Computed properties of Cd3ZnSe4 (Pmm2)

The starting structure is that of CdSe (F-43m), with 1/4 of the Cd replaced by Zn in one ordered arrangement.

Our DFT code relaxed the cell in PBE, with our DFT code's soft PAW datasets, plane waves to 420 eV, Gaussian smearing of 0.02 eV. That geometry also served for the hybrid HSE06@PBE (GPAW) and revTPSS (VASP). A copy was also relaxed with the machine-learned potential PET-OMat-S+D3(BJ).

Computing times, on virtual CPUs of a shared Intel Xeon (Granite Rapids) server
Method | k-points | One run
PBE (our DFT code) | 7×3×5 | 2.2 min on 1 CPU
revTPSS (VASP) | 7×3×5 | not given
HSE06@PBE (GPAW) | 4×2×3 | not given
PET-OMat-S+D3(BJ) | n/a | under 1 s on 1 CPU
One run is the wall time to compute the 8-atom cell from scratch, at fixed geometry with those k-points, plus any analysis of its bands, orbitals and charges, which differs between methods.

{"space_group": "Pmm2 (No. 25)", "abc_angstrom": [4.285, 8.604, 6.089], "angles": [90, 90, 90], "sites": [["Zn", "1c", 0.5, 0, 0.4972], ["Se", "2h", 0.5, 0.2369, 0.2622], ["Se", "1b", 0, 0.5, 0.7607], ["Se", "1a", 0, 0, 0.7187], ["Cd", "2g", 0, 0.2396, 0.9994], ["Cd", "1d", 0.5, 0.5, 0.5005]]}

Zn has 4 Se at 2.49 to 2.53 Å; Cd has 4 Se at 2.66 to 2.69 Å.

Property | Method and value
Band gap (eV) | PBE gives 0.57, HSE06@PBE gives 1.37, revTPSS gives 0.78
Formation energy (eV/atom) | PBE gives −0.641, PET-OMat-S+D3(BJ) gives −0.569
Volume per atom (Å³) | PBE gives 28.06, PET-OMat-S+D3(BJ) gives 27.06
Bulk modulus (GPa) | PBE gives 47, PET-OMat-S+D3(BJ) gives 52
Harmonic-mean electron mass (m_e) | PBE gives 0.060
Harmonic-mean hole mass (m_e) | PBE gives 0.16
Shear modulus (GPa) | PBE gives 17, PET-OMat-S+D3(BJ) gives 17

In PBE the gap is direct; the valence edge is mainly Se p; the conduction edge is mainly Cd s and Se s.

At 0 K, PBE finds no imaginary vibration at the zone centre.